Relaxed structures: Ba4SbTe2Br

In Ba4SbTe2Br, every Br atom was replaced by Cl or I. Each began in the structure of Ba4SbTe2Br, and the atoms and the lattice relaxed within its symmetry.

Ba4SbTe2Br (I4/mmm), relaxed in LDA (GPAW):
{"group": "I4/mmm", "cell": {"a": 6.816, "c": 13.708}, "sites": [["Ba", "4c", 0, 0.5, 0], ["Ba", "4e", 0, 0, 0.2436], ["Br", "2b", 0, 0, 0.5], ["Sb", "2a", 0, 0, 0], ["Te", "4d", 0, 0.5, 0.25]]}

Ba4SbTe2Br (I4/mmm), relaxed in r2SCAN+D3(BJ) (our DFT code):
{"group": "I4/mmm", "cell": {"a": 6.961, "c": 14.032}, "sites": [["Ba", "4c", 0, 0.5, 0], ["Ba", "4e", 0, 0, 0.2412], ["Br", "2b", 0, 0, 0.5], ["Sb", "2a", 0, 0, 0], ["Te", "4d", 0, 0.5, 0.25]]}

Ba4SbTe2Br (I4/mmm), relaxed in MS1 (VASP):
{"group": "I4/mmm", "cell": {"a": 7.024, "c": 14.216}, "sites": [["Ba", "4c", 0, 0.5, 0], ["Ba", "4e", 0, 0, 0.2385], ["Br", "2b", 0, 0, 0.5], ["Sb", "2a", 0, 0, 0], ["Te", "4d", 0, 0.5, 0.25]]}

Ba4SbTe2Br (I4/mmm), relaxed in vdW-DF-cx (SIESTA):
{"group": "I4/mmm", "cell": {"a": 6.911, "c": 13.902}, "sites": [["Ba", "4c", 0, 0.5, 0], ["Ba", "4e", 0, 0, 0.2423], ["Br", "2b", 0, 0, 0.5], ["Sb", "2a", 0, 0, 0], ["Te", "4d", 0, 0.5, 0.25]]}

Ba4SbTe2Cl (I4/mmm), relaxed in LDA (GPAW):
{"group": "I4/mmm", "cell": {"a": 6.784, "c": 13.59}, "sites": [["Ba", "4c", 0, 0.5, 0], ["Ba", "4e", 0, 0, 0.2474], ["Cl", "2b", 0, 0, 0.5], ["Sb", "2a", 0, 0, 0], ["Te", "4d", 0, 0.5, 0.25]]}

Ba4SbTe2Cl (I4/mmm), relaxed in r2SCAN+D3(BJ) (our DFT code):
{"group": "I4/mmm", "cell": {"a": 6.928, "c": 13.921}, "sites": [["Ba", "4c", 0, 0.5, 0], ["Ba", "4e", 0, 0, 0.2447], ["Cl", "2b", 0, 0, 0.5], ["Sb", "2a", 0, 0, 0], ["Te", "4d", 0, 0.5, 0.25]]}

Ba4SbTe2Cl (I4/mmm), relaxed in MS1 (VASP):
{"group": "I4/mmm", "cell": {"a": 6.989, "c": 14.105}, "sites": [["Ba", "4c", 0, 0.5, 0], ["Ba", "4e", 0, 0, 0.2417], ["Cl", "2b", 0, 0, 0.5], ["Sb", "2a", 0, 0, 0], ["Te", "4d", 0, 0.5, 0.25]]}

Ba4SbTe2I (I4/mmm), relaxed in HSE06 (our DFT code):
{"group": "I4/mmm", "cell": {"a": 7.059, "c": 14.286}, "sites": [["Ba", "4c", 0, 0.5, 0], ["Ba", "4e", 0, 0, 0.2351], ["I", "2b", 0, 0, 0.5], ["Sb", "2a", 0, 0, 0], ["Te", "4d", 0, 0.5, 0.25]]}

Ba4SbTe2I (I4/mmm), relaxed in PBEsol (our DFT code):
{"group": "I4/mmm", "cell": {"a": 6.949, "c": 14.024}, "sites": [["Ba", "4c", 0, 0.5, 0], ["Ba", "4e", 0, 0, 0.2376], ["I", "2b", 0, 0, 0.5], ["Sb", "2a", 0, 0, 0], ["Te", "4d", 0, 0.5, 0.25]]}

Ba4SbTe2I (I4/mmm), relaxed in r2SCAN+D3(BJ) (our DFT code):
{"group": "I4/mmm", "cell": {"a": 7.033, "c": 14.194}, "sites": [["Ba", "4c", 0, 0.5, 0], ["Ba", "4e", 0, 0, 0.2365], ["I", "2b", 0, 0, 0.5], ["Sb", "2a", 0, 0, 0], ["Te", "4d", 0, 0.5, 0.25]]}

Ba4SbTe2I (I4/mmm), relaxed in MS1 (VASP):
{"group": "I4/mmm", "cell": {"a": 7.1, "c": 14.373}, "sites": [["Ba", "4c", 0, 0.5, 0], ["Ba", "4e", 0, 0, 0.2341], ["I", "2b", 0, 0, 0.5], ["Sb", "2a", 0, 0, 0], ["Te", "4d", 0, 0.5, 0.25]]}

Ba4SbTe2I (I4/mmm), held on the lattice of Ba4SbTe2Br, relaxed in HSE06 (our DFT code):
{"group": "I4/mmm", "cell": {"a": 6.989, "c": 14.135}, "sites": [["Ba", "4c", 0, 0.5, 0], ["Ba", "4e", 0, 0, 0.2364], ["I", "2b", 0, 0, 0.5], ["Sb", "2a", 0, 0, 0], ["Te", "4d", 0, 0.5, 0.25]]}

Ba4SbTe2I (I4/mmm), held on the lattice of Ba4SbTe2Br, relaxed in PBEsol (our DFT code):
{"group": "I4/mmm", "cell": {"a": 6.884, "c": 13.866}, "sites": [["Ba", "4c", 0, 0.5, 0], ["Ba", "4e", 0, 0, 0.2389], ["I", "2b", 0, 0, 0.5], ["Sb", "2a", 0, 0, 0], ["Te", "4d", 0, 0.5, 0.25]]}

Ba4SbTe2I (I4/mmm), held on the lattice of Ba4SbTe2Br, relaxed in r2SCAN (our DFT code):
{"group": "I4/mmm", "cell": {"a": 7.002, "c": 14.138}, "sites": [["Ba", "4c", 0, 0.5, 0], ["Ba", "4e", 0, 0, 0.2369], ["I", "2b", 0, 0, 0.5], ["Sb", "2a", 0, 0, 0], ["Te", "4d", 0, 0.5, 0.25]]}

Ba4SbTe2I (I4/mmm), held on the lattice of Ba4SbTe2Br, relaxed in LDA (GPAW):
{"group": "I4/mmm", "cell": {"a": 6.816, "c": 13.708}, "sites": [["Ba", "4c", 0, 0.5, 0], ["Ba", "4e", 0, 0, 0.2399], ["I", "2b", 0, 0, 0.5], ["Sb", "2a", 0, 0, 0], ["Te", "4d", 0, 0.5, 0.25]]}

Ba4SbTe2I (I4/mmm), held on the lattice of Ba4SbTe2Br, relaxed in r2SCAN+D3(BJ) (our DFT code):
{"group": "I4/mmm", "cell": {"a": 6.961, "c": 14.032}, "sites": [["Ba", "4c", 0, 0.5, 0], ["Ba", "4e", 0, 0, 0.2378], ["I", "2b", 0, 0, 0.5], ["Sb", "2a", 0, 0, 0], ["Te", "4d", 0, 0.5, 0.25]]}

Ba4SbTe2I (I4/mmm), held on the lattice of Ba4SbTe2Br, relaxed in MS1 (VASP):
{"group": "I4/mmm", "cell": {"a": 7.025, "c": 14.214}, "sites": [["Ba", "4c", 0, 0.5, 0], ["Ba", "4e", 0, 0, 0.2355], ["I", "2b", 0, 0, 0.5], ["Sb", "2a", 0, 0, 0], ["Te", "4d", 0, 0.5, 0.25]]}

Ba4SbTe2I (I4/mmm), held on the lattice of Ba4SbTe2Br, relaxed in vdW-DF-cx (SIESTA):
{"group": "I4/mmm", "cell": {"a": 6.91, "c": 13.902}, "sites": [["Ba", "4c", 0, 0.5, 0], ["Ba", "4e", 0, 0, 0.2385], ["I", "2b", 0, 0, 0.5], ["Sb", "2a", 0, 0, 0], ["Te", "4d", 0, 0.5, 0.25]]}
